Relaxed structures: Mg6ZnO7

The amount of Ag in Mg6ZnO7 was varied, by putting it in place of one Mg atom (site 3 of 3) in cells of 28 and 14 atoms. In each cell the atoms and the lattice relaxed.

Ag substituting for Mg (site 3 of 3) in Mg6ZnO7 (I4/mmm), 8.33% Ag, relaxed in r2SCAN (VASP):
28
Lattice="-2.9836 2.9836 0 -2.9837 -2.9837 0 -1.4918 -1.4918 15.0985" pbc="T T T"
O -1.492 -1.492 0.002
O -2.984 -2.984 2.219
Ag -4.475 -1.492 2.17
Mg -1.492 -1.492 2.184
O -2.984 0 2.22
Mg -2.984 -2.984 4.438
O -1.492 -1.492 4.361
Mg -2.984 0 4.437
O -4.475 -1.492 4.564
Mg -1.492 -1.492 6.538
O -2.984 -2.984 6.557
Mg -4.475 -1.492 6.574
O -2.984 0 6.557
Mg -2.984 -2.984 8.644
O -1.492 -1.492 8.646
Mg -2.984 0 8.642
O -4.475 -1.492 8.656
O -2.984 -2.984 10.748
Mg -4.475 -1.492 10.732
Mg -1.492 -1.492 10.73
O -2.984 0 10.737
O -4.475 -1.492 12.827
O -1.492 -1.492 12.826
Mg -2.984 0 12.818
Mg -2.984 -2.984 12.854
O -2.984 0 14.841
Zn -4.475 -1.492 14.977
Zn -1.492 -1.492 14.977

Ag substituting for Mg (site 3 of 3) in Mg6ZnO7 (I4/mmm), 8.33% Ag, relaxed in PBEsol (VASP):
28
Lattice="-2.992 2.992 0 -2.9922 -2.9922 0 -1.4961 -1.4961 15.088" pbc="T T T"
O -1.496 -1.496 0.002
O -2.992 -2.992 2.2
Ag -4.488 -1.496 2.169
Mg -1.496 -1.496 2.162
O -2.992 0 2.2
O -1.496 -1.496 4.342
Mg -2.992 -2.992 4.413
Mg -2.992 0 4.413
O -4.488 -1.496 4.539
O -2.992 -2.992 6.541
Mg -1.496 -1.496 6.523
O -2.992 0 6.54
Mg -4.488 -1.496 6.56
Mg -2.992 -2.992 8.638
O -4.488 -1.496 8.648
O -1.496 -1.496 8.638
Mg -2.992 0 8.635
O -2.992 -2.992 10.749
Mg -4.488 -1.496 10.735
Mg -1.496 -1.496 10.733
O -2.992 0 10.738
O -4.488 -1.496 12.837
O -1.496 -1.496 12.836
Mg -2.992 0 12.827
Mg -2.992 -2.992 12.872
O -2.992 0 14.859
Zn -4.488 -1.496 14.987
Zn -1.496 -1.496 14.987

Ag substituting for Mg (site 3 of 3) in Mg6ZnO7 (I4/mmm), 16.7% Ag, relaxed in r2SCAN (VASP):
14
Lattice="0 -2.9859 0 -2.9859 0 0 1.493 -1.493 -15.6675" pbc="T T T"
Ag 0 -2.986 -13.375
O -1.493 -1.493 -13.164
Mg -1.493 -1.493 -10.894
O 0 -2.986 -10.833
Mg 0 -2.986 -8.775
O -1.493 -1.493 -8.752
O 0 -2.986 -6.659
Mg -1.493 -1.493 -6.688
Mg 0 -2.986 -4.599
O -1.493 -1.493 -4.565
O 0 -2.986 -2.484
Mg -1.493 -1.493 -2.489
Zn 0 -2.986 -0.373
O -1.493 -1.493 -0.355

Ag substituting for Mg (site 3 of 3) in Mg6ZnO7 (I4/mmm), 16.7% Ag, relaxed in PBEsol (VASP):
14
Lattice="0 -2.9914 0 -2.9914 0 0 1.4957 -1.4957 -15.6" pbc="T T T"
Ag 0 -2.991 -13.337
O -1.496 -1.496 -13.15
Mg -1.496 -1.496 -10.892
O 0 -2.991 -10.826
Mg 0 -2.991 -8.757
O -1.496 -1.496 -8.737
Mg -1.496 -1.496 -6.661
O 0 -2.991 -6.633
Mg 0 -2.991 -4.562
O -1.496 -1.496 -4.53
O 0 -2.991 -2.439
Mg -1.496 -1.496 -2.442
Zn 0 -2.991 -0.323
O -1.496 -1.496 -0.312
